Relaxed structures: LaCo2Ga2B

Shear strain was applied to LaCo2Ga2B between [100] and [001]. The strain is the decrease of the right angle between them, in hundredths of a radian. Indices refer to the conventional cell of the ordered crystal (P4/mmm). Only the atoms relaxed in the strained cells.

LaCo2Ga2B (P4/mmm), spin-polarized, relaxed in PBEsol:
{"group": "P4/mmm", "cell": {"a": 3.963, "c": 5.61}, "sites": [["B", "1b", 0, 0, 0.5], ["Co", "2e", 0, 0.5, 0.5], ["Ga", "2h", 0.5, 0.5, 0.2464], ["La", "1a", 0, 0, 0]]}

LaCo2Ga2B (P4/mmm), spin-polarized, relaxed in HSE06:
{"group": "P4/mmm", "cell": {"a": 4.043, "c": 5.613}, "sites": [["B", "1b", 0, 0, 0.5], ["Co", "2e", 0, 0.5, 0.5], ["Ga", "2h", 0.5, 0.5, 0.2434], ["La", "1a", 0, 0, 0]]}

LaCo2Ga2B (P4/mmm), +1.12% shear strain between [100] and [001], spin-polarized, relaxed in r2SCAN:
{"group": "P2/m", "cell": {"a": 4.008, "b": 4.008, "c": 5.649, "beta": 90.64}, "sites": [["B", "1c", 0, 0, 0.5], ["Co", "1f", 0, 0.5, 0.5], ["Co", "1g", 0.5, 0, 0.5], ["Ga", "2n", 0.4995, 0.5, 0.2493], ["La", "1a", 0, 0, 0]]}

LaCo2Ga2B (P4/mmm), +1.12% shear strain between [100] and [001], spin-polarized, relaxed in PBEsol:
{"group": "P2/m", "cell": {"a": 3.963, "b": 3.963, "c": 5.61, "beta": 90.64}, "sites": [["B", "1c", 0, 0, 0.5], ["Co", "1f", 0, 0.5, 0.5], ["Co", "1g", 0.5, 0, 0.5], ["Ga", "2n", 0.4995, 0.5, 0.2464], ["La", "1a", 0, 0, 0]]}

LaCo2Ga2B (P4/mmm), +1.12% shear strain between [100] and [001], spin-polarized, relaxed in HSE06:
{"group": "P2/m", "cell": {"a": 4.043, "b": 4.043, "c": 5.613, "beta": 90.64}, "sites": [["B", "1c", 0, 0, 0.5], ["Co", "1f", 0, 0.5, 0.5], ["Co", "1g", 0.5, 0, 0.5], ["Ga", "2n", 0.4997, 0.5, 0.2433], ["La", "1a", 0, 0, 0]]}

LaCo2Ga2B (P4/mmm), +2.25% shear strain between [100] and [001], spin-polarized, relaxed in r2SCAN:
{"group": "P2/m", "cell": {"a": 4.008, "b": 4.008, "c": 5.649, "beta": 91.29}, "sites": [["B", "1c", 0, 0, 0.5], ["Co", "1f", 0, 0.5, 0.5], ["Co", "1g", 0.5, 0, 0.5], ["Ga", "2n", 0.4991, 0.5, 0.2493], ["La", "1a", 0, 0, 0]]}

LaCo2Ga2B (P4/mmm), +2.25% shear strain between [100] and [001], spin-polarized, relaxed in PBEsol:
{"group": "P2/m", "cell": {"a": 3.963, "b": 3.963, "c": 5.61, "beta": 91.29}, "sites": [["B", "1c", 0, 0, 0.5], ["Co", "1f", 0, 0.5, 0.5], ["Co", "1g", 0.5, 0, 0.5], ["Ga", "2n", 0.499, 0.5, 0.2464], ["La", "1a", 0, 0, 0]]}

LaCo2Ga2B (P4/mmm), +2.25% shear strain between [100] and [001], spin-polarized, relaxed in HSE06:
{"group": "P2/m", "cell": {"a": 4.044, "b": 4.043, "c": 5.613, "beta": 91.29}, "sites": [["B", "1c", 0, 0, 0.5], ["Co", "1f", 0, 0.5, 0.5], ["Co", "1g", 0.5, 0, 0.5], ["Ga", "2n", 0.4993, 0.5, 0.2433], ["La", "1a", 0, 0, 0]]}

LaCo2Ga2B (P4/mmm), +3.38% shear strain between [100] and [001], spin-polarized, relaxed in r2SCAN:
{"group": "P2/m", "cell": {"a": 4.008, "b": 4.008, "c": 5.65, "beta": 91.94}, "sites": [["B", "1c", 0, 0, 0.5], ["Co", "1f", 0, 0.5, 0.5], ["Co", "1g", 0.5, 0, 0.5], ["Ga", "2n", 0.4986, 0.5, 0.2493], ["La", "1a", 0, 0, 0]]}

LaCo2Ga2B (P4/mmm), +3.38% shear strain between [100] and [001], spin-polarized, relaxed in PBEsol:
{"group": "P2/m", "cell": {"a": 3.964, "b": 3.963, "c": 5.611, "beta": 91.94}, "sites": [["B", "1c", 0, 0, 0.5], ["Co", "1f", 0, 0.5, 0.5], ["Co", "1g", 0.5, 0, 0.5], ["Ga", "2n", 0.4984, 0.5, 0.2463], ["La", "1a", 0, 0, 0]]}

LaCo2Ga2B (P4/mmm), +3.38% shear strain between [100] and [001], spin-polarized, relaxed in HSE06:
{"group": "P2/m", "cell": {"a": 4.044, "b": 4.043, "c": 5.614, "beta": 91.94}, "sites": [["B", "1c", 0, 0, 0.5], ["Co", "1f", 0, 0.5, 0.5], ["Co", "1g", 0.5, 0, 0.5], ["Ga", "2n", 0.499, 0.5, 0.2432], ["La", "1a", 0, 0, 0]]}
